Relaxed structures: NaCoO2

In NaCoO2, every Co atom was replaced by Rh or In. Each began in the structure of NaCoO2, and the atoms and the lattice relaxed within its symmetry.

NaCoO2 (R-3m), relaxed in PBEsol (VASP):
{"group": "R-3m", "cell": {"a": 2.89, "c": 15.381}, "sites": [["Co", "3b", 0, 0, 0.5], ["Na", "3a", 0, 0, 0], ["O", "6c", 0, 0, 0.2291]]}

NaRhO2 (R-3m), relaxed in PBEsol (VASP):
{"group": "R-3m", "cell": {"a": 3.122, "c": 15.231}, "sites": [["Na", "3a", 0, 0, 0], ["O", "6c", 0, 0, 0.2321], ["Rh", "3b", 0, 0, 0.5]]}

NaInO2 (R-3m), relaxed in PBE (CP2K):
{"group": "R-3m", "cell": {"a": 3.299, "c": 16.683}, "sites": [["In", "3b", 0, 0, 0.5], ["Na", "3a", 0, 0, 0], ["O", "6c", 0, 0, 0.238]]}

NaRhO2 (R-3m), held on the lattice of NaCoO2, relaxed in PBEsol (VASP):
{"group": "R-3m", "cell": {"a": 2.89, "c": 15.381}, "sites": [["Na", "3a", 0, 0, 0], ["O", "6c", 0, 0, 0.2389], ["Rh", "3b", 0, 0, 0.5]]}

NaRhO2 (R-3m), held on the lattice of NaCoO2, relaxed in PBE (CP2K):
{"group": "R-3m", "cell": {"a": 2.934, "c": 15.676}, "sites": [["Na", "3a", 0, 0, 0], ["O", "6c", 0, 0, 0.2389], ["Rh", "3b", 0, 0, 0.5]]}
